Relaxed structures: BaAgGa6

One point defect at a time was put into BaAgGa6: Ag vacancy; Ba vacancy; N interstitial. The perfect cell has 32 atoms. Its lattice was held, and the atoms relaxed.

BaAgGa6 (P4/mmm), relaxed in r2SCAN:
{"group": "P4/mmm", "cell": {"a": 4.603, "c": 7.944}, "sites": [["Ag", "1b", 0, 0, 0.5], ["Ba", "1a", 0, 0, 0], ["Ga", "2h", 0.5, 0.5, 0.1625], ["Ga", "4i", 0, 0.5, 0.3307]]}

A neutral Ag vacancy in BaAgGa6 (P4/mmm), 32-atom cell, relaxed in r2SCAN:
{"group": "I4/mmm", "cell": {"a": 9.206, "c": 15.887}, "sites": [["Ag", "2b", 0, 0, 0.5], ["Ag", "4c", 0, 0.5, 0], ["Ba", "4d", 0, 0.5, 0.25], ["Ba", "4e", 0, 0, 0.255], ["Ga", "16m", 0.2497, 0.2497, 0.1675], ["Ga", "16n", 0, 0.2279, 0.0801], ["Ga", "16n", 0, 0.2522, 0.416]]}

A neutral Ag vacancy in BaAgGa6 (P4/mmm), 32-atom cell, relaxed in PBEsol:
{"group": "I4/mmm", "cell": {"a": 9.103, "c": 15.825}, "sites": [["Ag", "2b", 0, 0, 0.5], ["Ag", "4c", 0, 0.5, 0], ["Ba", "4d", 0, 0.5, 0.25], ["Ba", "4e", 0, 0, 0.2549], ["Ga", "16m", 0.2496, 0.2496, 0.1687], ["Ga", "16n", 0, 0.2283, 0.0805], ["Ga", "16n", 0, 0.2523, 0.4152]]}

A neutral Ba vacancy in BaAgGa6 (P4/mmm), 32-atom cell, relaxed in r2SCAN:
{"group": "I4/mmm", "cell": {"a": 9.206, "c": 15.887}, "sites": [["Ag", "4d", 0, 0.5, 0.25], ["Ag", "4e", 0, 0, 0.2533], ["Ba", "2b", 0, 0, 0.5], ["Ba", "4c", 0, 0.5, 0], ["Ga", "16m", 0.2466, 0.2466, 0.0805], ["Ga", "16n", 0, 0.2446, 0.164], ["Ga", "16n", 0, 0.2511, 0.3354]]}

A neutral Ba vacancy in BaAgGa6 (P4/mmm), 32-atom cell, relaxed in PBEsol:
{"group": "I4/mmm", "cell": {"a": 9.103, "c": 15.825}, "sites": [["Ag", "4d", 0, 0.5, 0.25], ["Ag", "4e", 0, 0, 0.2536], ["Ba", "2b", 0, 0, 0.5], ["Ba", "4c", 0, 0.5, 0], ["Ga", "16m", 0.2467, 0.2467, 0.0796], ["Ga", "16n", 0, 0.2454, 0.1639], ["Ga", "16n", 0, 0.2514, 0.3364]]}

A neutral N interstitial in BaAgGa6 (P4/mmm), 32-atom cell, relaxed in r2SCAN:
33
Lattice="0 9.2058 0 -9.2058 0 0 4.6029 4.6029 7.9435" pbc="T T T"
Ba -9.138 0.059 0.002
Ba 0.029 4.649 0.057
Ba -4.546 4.651 0.059
Ba -4.547 9.226 0.057
Ga -2.226 2.397 1.314
Ga -6.614 2.583 1.316
Ga -6.8 6.971 1.314
Ga -2.18 7.017 1.362
N -7.881 1.316 1.901
Ga -4.419 2.246 2.641
Ga -6.95 4.778 2.641
Ga -2.366 4.667 2.668
Ga -4.529 6.831 2.668
Ga 0.114 6.838 2.675
Ga -2.359 9.311 2.675
Ga -0.162 2.088 2.82
Ga -7.109 9.034 2.82
Ag -0.045 4.447 3.948
Ag -4.75 9.152 3.948
Ag -4.674 4.523 4.027
Ag -0.221 8.976 4.268
Ga -2.316 4.72 5.341
Ga 2.237 4.655 5.338
Ga -4.477 6.881 5.341
Ga -4.542 11.434 5.338
Ga 0.159 6.668 5.369
Ga 2.22 9.286 5.418
Ga -2.529 9.356 5.369
Ga 0.089 11.417 5.418
Ga -2.111 7.086 6.611
Ga 2.442 6.991 6.685
Ga -2.205 11.638 6.685
Ga 2.402 11.599 6.71

A neutral N interstitial in BaAgGa6 (P4/mmm), 32-atom cell, relaxed in PBEsol:
33
Lattice="0 9.1026 0 -9.1026 0 0 4.5513 4.5513 7.9127" pbc="T T T"
Ba -4.493 4.601 0.061
Ba 0.025 4.596 0.056
Ba -4.498 9.119 0.056
Ga -2.214 2.356 1.288
Ga -6.538 2.555 1.278
Ga -6.738 6.88 1.288
Ga -2.17 6.923 1.336
N -7.802 1.291 1.866
Ga -4.378 2.241 2.632
Ga -2.318 4.607 2.642
Ga -6.853 4.716 2.632
Ga -4.487 6.775 2.642
Ga 0.093 6.769 2.655
Ga -2.325 9.187 2.655
Ga -0.169 2.081 2.802
Ga -7.013 8.924 2.802
Ag -0.024 4.41 3.938
Ag -4.684 9.07 3.938
Ag -4.597 4.497 4.012
Ag -0.204 8.889 4.247
Ga 2.236 4.588 5.335
Ga -2.272 4.652 5.332
Ga -4.442 6.822 5.332
Ga -4.506 11.33 5.335
Ga 0.158 6.607 5.365
Ga 2.207 9.165 5.411
Ga -2.487 9.251 5.365
Ga 0.071 11.301 5.411
Ga -2.098 6.996 6.597
Ga 2.407 6.894 6.679
Ga -2.2 11.5 6.679
Ga 2.358 11.452 6.707
Ba -4.492 4.601 7.905
